Relaxed structures: RhPtCuAl

In RhPtCuAl, one Pt atom in 8 was replaced by Ga or Ir. All runs used one cell of 32 atoms, in which the atoms and the lattice relaxed.

RhPtCuAl (F-43m), relaxed in r2SCAN+D3(BJ)+SOC (our DFT code):
{"group": "F-43m", "cell": {"a": 5.936}, "sites": [["Al", "4c", 0.25, 0.25, 0.25], ["Cu", "4d", 0.25, 0.25, 0.75], ["Pt", "4b", 0, 0, 0.5], ["Rh", "4a", 0, 0, 0]]}

RhPtCuAl (F-43m), relaxed in TM (VASP):
{"group": "F-43m", "cell": {"a": 5.953}, "sites": [["Al", "4c", 0.25, 0.25, 0.25], ["Cu", "4d", 0.25, 0.25, 0.75], ["Pt", "4b", 0, 0, 0.5], ["Rh", "4a", 0, 0, 0]]}

Ga substituting for Pt in RhPtCuAl (F-43m), 1 in 8, relaxed in r2SCAN (our DFT code):
{"group": "F-43m", "cell": {"a": 11.943}, "sites": [["Al", "16e", 0.1198, 0.1198, 0.8802], ["Al", "16e", 0.1251, 0.1251, 0.3749], ["Cu", "16e", 0.1257, 0.1257, 0.1257], ["Cu", "16e", 0.1268, 0.1268, 0.6268], ["Ga", "4d", 0.25, 0.25, 0.75], ["Pt", "4c", 0.25, 0.25, 0.25], ["Pt", "24f", 0, 0, 0.2515], ["Rh", "4a", 0, 0, 0], ["Rh", "4b", 0, 0, 0.5], ["Rh", "24g", 0.0051, 0.25, 0.75]]}

Ga substituting for Pt in RhPtCuAl (F-43m), 1 in 8, relaxed in PBEsol (our DFT code):
{"group": "F-43m", "cell": {"a": 11.907}, "sites": [["Al", "16e", 0.1199, 0.1199, 0.8801], ["Al", "16e", 0.1252, 0.1252, 0.3748], ["Cu", "16e", 0.1256, 0.1256, 0.1256], ["Cu", "16e", 0.1269, 0.1269, 0.6269], ["Ga", "4d", 0.25, 0.25, 0.75], ["Pt", "4c", 0.25, 0.25, 0.25], ["Pt", "24f", 0, 0, 0.2516], ["Rh", "4a", 0, 0, 0], ["Rh", "4b", 0, 0, 0.5], ["Rh", "24g", 0.0046, 0.25, 0.75]]}

Ga substituting for Pt in RhPtCuAl (F-43m), 1 in 8, relaxed in TM (VASP):
{"group": "F-43m", "cell": {"a": 11.909}, "sites": [["Al", "16e", 0.1203, 0.1203, 0.8797], ["Al", "16e", 0.1252, 0.1252, 0.3748], ["Cu", "16e", 0.1254, 0.1254, 0.1254], ["Cu", "16e", 0.1269, 0.1269, 0.6269], ["Ga", "4d", 0.25, 0.25, 0.75], ["Pt", "4c", 0.25, 0.25, 0.25], ["Pt", "24f", 0, 0, 0.2515], ["Rh", "4a", 0, 0, 0], ["Rh", "4b", 0, 0, 0.5], ["Rh", "24g", 0.0041, 0.25, 0.75]]}

Ga substituting for Pt in RhPtCuAl (F-43m), 1 in 8, relaxed in HSE06 (our DFT code):
{"group": "F-43m", "cell": {"a": 11.943}, "sites": [["Al", "16e", 0.1191, 0.1191, 0.8809], ["Al", "16e", 0.1249, 0.1249, 0.3751], ["Cu", "16e", 0.1258, 0.1258, 0.1258], ["Cu", "16e", 0.1263, 0.1263, 0.6263], ["Ga", "4d", 0.25, 0.25, 0.75], ["Pt", "4c", 0.25, 0.25, 0.25], ["Pt", "24f", 0, 0, 0.2515], ["Rh", "4a", 0, 0, 0], ["Rh", "4b", 0, 0, 0.5], ["Rh", "24g", 0.0057, 0.25, 0.75]]}

Ir substituting for Pt in RhPtCuAl (F-43m), 1 in 8, relaxed in r2SCAN (our DFT code):
{"group": "F-43m", "cell": {"a": 11.93}, "sites": [["Al", "16e", 0.125, 0.125, 0.375], ["Al", "16e", 0.1263, 0.1263, 0.8737], ["Cu", "16e", 0.1249, 0.1249, 0.1249], ["Cu", "16e", 0.1254, 0.1254, 0.6254], ["Ir", "4d", 0.25, 0.25, 0.75], ["Pt", "4c", 0.25, 0.25, 0.25], ["Pt", "24f", 0, 0, 0.2499], ["Rh", "4a", 0, 0, 0], ["Rh", "4b", 0, 0, 0.5], ["Rh", "24g", 0.0004, 0.25, 0.25]]}

Ir substituting for Pt in RhPtCuAl (F-43m), 1 in 8, relaxed in PBEsol (our DFT code):
{"group": "F-43m", "cell": {"a": 11.894}, "sites": [["Al", "16e", 0.125, 0.125, 0.375], ["Al", "16e", 0.1262, 0.1262, 0.8738], ["Cu", "16e", 0.125, 0.125, 0.125], ["Cu", "16e", 0.1254, 0.1254, 0.6254], ["Ir", "4d", 0.25, 0.25, 0.75], ["Pt", "4c", 0.25, 0.25, 0.25], ["Pt", "24f", 0, 0, 0.25], ["Rh", "4a", 0, 0, 0], ["Rh", "4b", 0, 0, 0.5], ["Rh", "24g", 0.0003, 0.25, 0.25]]}

Ir substituting for Pt in RhPtCuAl (F-43m), 1 in 8, relaxed in r2SCAN+D3(BJ)+SOC (our DFT code):
{"group": "F-43m", "cell": {"a": 11.863}, "sites": [["Al", "16e", 0.125, 0.125, 0.375], ["Al", "16e", 0.1261, 0.1261, 0.8739], ["Cu", "16e", 0.125, 0.125, 0.125], ["Cu", "16e", 0.1253, 0.1253, 0.6253], ["Ir", "4d", 0.25, 0.25, 0.75], ["Pt", "4c", 0.25, 0.25, 0.25], ["Pt", "24f", 0, 0, 0.25], ["Rh", "4a", 0, 0, 0], ["Rh", "4b", 0, 0, 0.5], ["Rh", "24g", 0.0003, 0.25, 0.25]]}

Ir substituting for Pt in RhPtCuAl (F-43m), 1 in 8, relaxed in HSE06 (our DFT code):
{"group": "F-43m", "cell": {"a": 11.924}, "sites": [["Al", "16e", 0.125, 0.125, 0.375], ["Al", "16e", 0.1266, 0.1266, 0.8734], ["Cu", "16e", 0.1249, 0.1249, 0.1249], ["Cu", "16e", 0.1253, 0.1253, 0.6253], ["Ir", "4d", 0.25, 0.25, 0.75], ["Pt", "4c", 0.25, 0.25, 0.25], ["Pt", "24f", 0, 0, 0.2499], ["Rh", "4a", 0, 0, 0], ["Rh", "4b", 0, 0, 0.5], ["Rh", "24g", 0.0005, 0.25, 0.25]]}
